Relaxed structures: MnAl6Si2

Films of MnAl6Si2 with (10-10) faces were cut to different thicknesses. Each has the bulk's composition, and bare surfaces. Indices refer to the conventional cell of the ordered crystal (P-62m). The in-plane lattice was held at the bulk's, and all atoms relaxed.

MnAl6Si2 (P-62m), relaxed in PBEsol:
{"group": "P-62m", "cell": {"a": 6.808, "c": 3.392}, "sites": [["Al", "3f", 0, 0.3715, 0], ["Al", "3g", 0, 0.7411, 0.5], ["Mn", "1a", 0, 0, 0], ["Si", "2d", "1/3", "2/3", 0.5]]}

The (10-10) surface of MnAl6Si2 (P-62m), 5.9 Å film, spin-polarized, relaxed in PBEsol:
9
Lattice="6.8083 0 0 0 3.3922 0 0 0 17.3814" pbc="T T F"
Al 4.836 0 6.641
Si 6.767 1.696 6.619
Al 2.44 1.696 7.193
Al 0.767 0 8.691
Mn 3.364 0 8.691
Al 5.229 1.696 8.691
Al 2.44 1.696 10.188
Al 4.836 0 10.741
Si 6.767 1.696 10.762

The (10-10) surface of MnAl6Si2 (P-62m), 5.9 Å film, spin-polarized, relaxed in r2SCAN:
9
Lattice="6.7986 0 0 0 3.3984 0 0 0 17.3814" pbc="T T F"
Si 6.758 1.699 6.615
Al 4.844 0 6.652
Al 2.431 1.699 7.187
Al 0.753 0 8.691
Mn 3.357 0 8.691
Al 5.216 1.699 8.691
Al 2.431 1.699 10.194
Al 4.844 0 10.73
Si 6.758 1.699 10.766

The (10-10) surface of MnAl6Si2 (P-62m), 11.8 Å film, relaxed in PBEsol:
18
Lattice="6.8083 0 0 0 3.3922 0 0 0 23.2776" pbc="T T F"
Si 6.798 1.696 6.677
Al 4.989 0 6.763
Al 2.423 1.696 7.169
Mn 3.376 0 8.598
Al 0.784 0 8.696
Al 5.182 1.696 8.783
Al 2.493 1.696 10.162
Si 6.786 1.696 10.706
Al 4.616 0 10.909
Al 1.212 0 12.369
Si 3.381 1.696 12.572
Al 5.898 1.696 13.115
Al 1.778 1.696 14.495
Al 4.188 0 14.582
Mn 6.78 0 14.68
Al 5.827 1.696 16.109
Al 1.584 0 16.514
Si 3.394 1.696 16.601

The (10-10) surface of MnAl6Si2 (P-62m), 11.8 Å film, relaxed in r2SCAN:
18
Lattice="6.7986 0 0 0 3.3984 0 0 0 23.2776" pbc="T T F"
Si 6.788 1.699 6.676
Al 5.012 0 6.798
Al 2.403 1.699 7.19
Mn 3.371 0 8.598
Al 0.771 0 8.707
Al 5.178 1.699 8.8
Al 2.487 1.699 10.17
Si 6.776 1.699 10.707
Al 4.606 0 10.92
Al 1.207 0 12.358
Si 3.377 1.699 12.57
Al 5.886 1.699 13.108
Al 1.778 1.699 14.478
Al 4.17 0 14.571
Mn 6.771 0 14.68
Al 5.802 1.699 16.087
Al 1.613 0 16.479
Si 3.389 1.699 16.602

The (10-10) surface of MnAl6Si2 (P-62m), 17.7 Å film, relaxed in PBEsol:
27
Lattice="6.8083 0 0 0 3.3922 0 0 0 29.1738" pbc="T T F"
Si 6.806 1.696 6.653
Al 4.992 0 6.757
Al 2.432 1.696 7.168
Mn 3.383 0 8.601
Al 0.792 0 8.693
Al 5.191 1.696 8.775
Al 2.5 1.696 10.165
Si 6.802 1.696 10.677
Al 4.615 0 10.92
Al 1.255 0 12.405
Si 3.38 1.696 12.592
Al 5.915 1.696 13.065
Al 4.264 0 14.587
Mn 6.794 0 14.587
Al 1.752 1.696 14.587
Al 5.915 1.696 16.109
Si 3.38 1.696 16.581
Al 1.255 0 16.769
Al 4.615 0 18.254
Si 6.802 1.696 18.497
Al 2.5 1.696 19.009
Al 5.191 1.696 20.398
Al 0.792 0 20.481
Mn 3.383 0 20.573
Al 2.432 1.696 22.006
Al 4.992 0 22.417
Si 6.806 1.696 22.521

The (10-10) surface of MnAl6Si2 (P-62m), 17.7 Å film, relaxed in r2SCAN:
27
Lattice="6.7986 0 0 0 3.3984 0 0 0 29.1738" pbc="T T F"
Si 6.794 1.699 6.665
Al 5.028 0 6.815
Al 2.404 1.699 7.209
Mn 3.376 0 8.608
Al 0.77 0 8.724
Al 5.185 1.699 8.806
Al 2.493 1.699 10.182
Si 6.791 1.699 10.69
Al 4.605 0 10.942
Al 1.252 0 12.403
Si 3.378 1.699 12.601
Al 5.91 1.699 13.068
Al 4.261 0 14.587
Mn 6.789 0 14.587
Al 1.753 1.699 14.587
Al 5.91 1.699 16.106
Si 3.378 1.699 16.573
Al 1.252 0 16.771
Al 4.605 0 18.231
Si 6.791 1.699 18.484
Al 2.493 1.699 18.992
Al 0.77 0 20.45
Al 5.185 1.699 20.367
Mn 3.376 0 20.565
Al 2.404 1.699 21.965
Al 5.028 0 22.359
Si 6.794 1.699 22.508
